Hexagonal Mo2Co3Cu from first principles

Mo2Co3Cu was modelled from Mo2Ru3Ni (P-6m2; itself made from Ru by substitution) by replacing Ru by Co, then replacing Ni by Cu.

We optimised the atoms and lattice with plane-wave r2SCAN in our DFT code, keeping the symmetry. For comparison we relaxed it with the hybrid HSE12 (our DFT code) and the machine-learned potential MACE-MPA-0.

Computing times, on virtual CPUs of a shared AMD EPYC server
Method | k-points | One run
r2SCAN (our DFT code) | 18×18×3 | 2 min on 1 CPU
r2SCAN (our DFT code, second run) | 18×18×3 | 73 s on 1 CPU
r2SCAN-L (VASP) | 18×18×3 | not given
HSE12 (our DFT code) | 15×15×3 | 50 s on 16 CPUs
MACE-MPA-0 | n/a | under 1 s on 1 CPU
PBEsol+DMFT (w2dynamics) | 24×24×4 | not given
One run is the wall time to compute the 6-atom cell from scratch, at fixed geometry with those k-points, plus any analysis of its bands, orbitals and charges, which differs between methods. DMFT's k-points and times are for primitive cells, which can have fewer atoms, and one run covers its bands and all the iterations of its loop.

r2SCAN tends to overstate a metal's moments. HSE12 tends to make a metal's bands too wide and its moments too large, so a GGA is often nearer to measurement. HSE12 is a refit of the screened hybrid HSE06, with more exact exchange. Bulk Mo2Co3Cu was computed with parallel spins. At its relaxed geometry under PBEsol, the lower of two antiparallel starts ends within 15 meV per magnetic atom, so the true order is left open. That test may not hold for r2SCAN, which finds much larger moments.

{"space_group": "P-6m2 (No. 187)", "abc_angstrom": [2.647, 2.647, 12.537], "angles": [90, 90, 120], "sites": [["Cu", "1e", 0.6667, 0.3333, 0], ["Mo", "2i", 0.6667, 0.3333, 0.3288], ["Co", "2g", 0, 0, 0.161], ["Co", "1b", 0, 0, 0.5]]}

At 0 K, r2SCAN finds no imaginary vibration at the zone centre. In r2SCAN it is unstable against its elements.

Property | r2SCAN | HSE12 | MACE-MPA-0
Formation energy (eV/atom) | 0.306 | n/a | 0.199
Spin moment per atom (μB) | 0.68 | 1.23 | n/a
Volume per atom (Å³) | 12.68 | n/a | 12.73
Bulk modulus (GPa) | n/a | n/a | 196

It has no band gap in r2SCAN. It has none in HSE12 either. The force field EAM disagrees on the bulk modulus, giving 132 GPa. AM05 in the program VASP disagrees on the spin moment per atom, giving 0.31 μB. PBEsol in the program GPAW has no result, as it didn't converge within the allowed steps. Dynamical mean-field theory (PBEsol+DMFT in w2dynamics; U = 7.3 eV and J = 0.88 eV on Co d; U = 3.2 eV and J = 0.53 eV on Mo d) describes the paramagnet at 600 K. Such results depend on U and J. The paramagnet is a Fermi liquid. It has a mass enhancement of 1.7 and no large unscreened d moment.